Relaxed structures: PtSe2

The amount of Cl in a sheet of PtSe2 was varied, by putting it in place of one Se atom in cells of 36, 21 and 12 atoms. In each cell the atoms and the in-plane lattice relaxed.

A sheet of PtSe2, relaxed in r2SCAN:
3
Lattice="3.7026 0 0 -1.8513 3.2065 0 0 0 15.6673" pbc="T T F"
Se 0 2.138 6.512
Pt 0 0 7.83
Se 1.851 1.069 9.149

Cl substituting for Se in a sheet of PtSe2, 4.17% Cl, relaxed in r2SCAN:
36
Lattice="0 12.8226 0 -11.1047 -6.4113 0 0 0 15.6673" pbc="T T F"
Se -11.099 -4.278 6.53
Se -7.409 -4.278 6.53
Se -9.254 -1.092 6.514
Se -5.549 -1.079 6.499
Se -1.831 -1.057 6.514
Se -11.094 2.139 6.499
Se -7.413 2.139 6.499
Se -3.695 2.145 6.499
Se -9.254 5.35 6.53
Se -1.854 5.333 6.499
Se -5.572 5.354 6.514
Se -3.709 8.556 6.499
Pt -9.254 -3.166 7.837
Pt -5.551 -3.205 7.834
Pt -11.099 -0.005 7.816
Pt -7.408 -0.005 7.816
Pt -3.694 -0.002 7.816
Pt -0.034 -0.02 7.837
Pt -9.254 3.204 7.834
Pt -5.554 3.213 7.816
Pt -1.852 3.207 7.834
Pt -7.369 6.392 7.837
Pt -3.709 6.409 7.816
Pt -1.849 9.624 7.816
Se -3.696 -2.134 9.145
Se -9.254 1.062 9.145
Se -5.552 1.069 9.12
Se -3.707 4.277 9.145
Se -1.851 7.48 9.12
Cl -9.254 -5.343 9.238
Se -7.395 -2.129 9.157
Se -1.862 1.071 9.157
Se -7.4 4.263 9.157
Se -0.008 4.283 9.157
Se -5.541 7.482 9.157
Se -0.004 10.675 9.157

Cl substituting for Se in a sheet of PtSe2, 4.17% Cl, relaxed in PBEsol:
36
Lattice="0 12.8137 0 -11.097 -6.4069 0 0 0 15.6673" pbc="T T F"
Se -9.247 -1.094 6.538
Se -5.545 -1.079 6.522
Se -1.826 -1.055 6.538
Se -11.085 2.138 6.522
Se -7.41 2.138 6.522
Se -3.691 2.145 6.522
Se -1.853 5.328 6.522
Se -5.572 5.352 6.538
Se -3.707 8.551 6.522
Se -11.093 -4.273 6.554
Se -7.402 -4.273 6.554
Se -9.247 5.343 6.554
Pt -9.247 -3.17 7.843
Pt -5.546 -3.202 7.837
Pt -11.091 -0.006 7.814
Pt -7.404 -0.006 7.814
Pt -3.69 -0.002 7.814
Pt -0.029 -0.017 7.843
Pt -9.247 3.2 7.837
Pt -5.551 3.212 7.814
Pt -1.852 3.205 7.837
Pt -7.369 6.39 7.843
Pt -3.708 6.405 7.814
Pt -1.847 9.619 7.814
Se -7.39 -2.127 9.136
Se -3.692 -2.132 9.123
Se -9.247 1.06 9.123
Se -5.549 1.068 9.095
Se -1.861 1.07 9.136
Se -7.394 4.26 9.136
Se -3.706 4.275 9.123
Se -0.008 4.28 9.136
Se -5.537 7.477 9.136
Se -1.85 7.475 9.095
Se -0.004 10.667 9.136
Cl -9.247 -5.339 9.175

Cl substituting for Se in a sheet of PtSe2, 7.14% Cl, relaxed in r2SCAN:
21
Lattice="1.8502 9.6137 0 -9.2508 -3.2046 0 0 0 15.6673" pbc="T T F"
Se -5.555 -1.074 6.516
Se -7.396 2.12 6.504
Se -3.7 2.136 6.505
Se 0.007 2.135 6.516
Se -5.553 5.347 6.516
Se -1.866 5.346 6.504
Se 0.012 8.557 6.504
Pt -7.402 0.042 7.825
Pt -3.694 0.001 7.826
Pt -5.553 3.198 7.826
Pt -1.854 3.21 7.826
Pt -3.663 6.389 7.825
Pt 0 6.409 7.807
Pt 1.814 9.591 7.825
Se -7.409 4.26 9.148
Se -0.007 4.286 9.148
Se -1.835 7.476 9.148
Cl -7.401 -2.136 9.215
Se -5.543 1.064 9.151
Se -1.85 1.077 9.151
Se -3.708 4.268 9.151

Cl substituting for Se in a sheet of PtSe2, 7.14% Cl, relaxed in PBEsol:
21
Lattice="1.8488 9.6067 0 -9.2441 -3.2022 0 0 0 15.6673" pbc="T T F"
Se -5.55 -1.072 6.539
Se -7.391 2.115 6.529
Se -3.698 2.135 6.527
Se 0.005 2.134 6.539
Se -5.548 5.342 6.539
Se -1.869 5.343 6.529
Se 0.015 8.553 6.529
Pt -7.397 0.036 7.832
Pt -3.689 0.001 7.826
Pt -5.55 3.194 7.826
Pt -1.854 3.209 7.826
Pt -3.666 6.388 7.832
Pt 0 6.404 7.804
Pt 1.819 9.587 7.832
Se -5.537 1.062 9.13
Se -1.849 1.078 9.13
Se -7.404 4.255 9.126
Se -3.707 4.264 9.13
Se -0.008 4.284 9.126
Se -1.832 7.471 9.126
Cl -7.395 -2.135 9.153

Cl substituting for Se in a sheet of PtSe2, 12.5% Cl, relaxed in r2SCAN:
12
Lattice="7.3844 0 0 -3.6922 6.395 0 0 0 15.6673" pbc="T T F"
Se -0.013 2.139 6.504
Se 3.705 2.139 6.504
Se -1.846 5.314 6.504
Se 1.846 5.329 6.502
Pt -1.846 3.198 7.849
Pt 1.846 3.26 7.81
Pt 0.054 6.364 7.81
Pt 3.638 6.364 7.81
Cl 1.846 1.066 9.167
Se 5.538 1.06 9.168
Se 0.005 4.267 9.168
Se 3.687 4.267 9.168

Cl substituting for Se in a sheet of PtSe2, 12.5% Cl, relaxed in PBEsol:
12
Lattice="7.3752 0 0 -3.6876 6.3871 0 0 0 15.6673" pbc="T T F"
Se -0.016 2.138 6.527
Se 3.703 2.138 6.527
Se -1.844 5.304 6.527
Se 1.844 5.323 6.527
Pt 1.844 3.251 7.814
Pt 0.05 6.358 7.814
Pt 3.638 6.358 7.814
Pt -1.844 3.194 7.855
Cl 1.844 1.065 9.106
Se 5.531 1.057 9.151
Se 0.006 4.262 9.151
Se 3.682 4.262 9.151
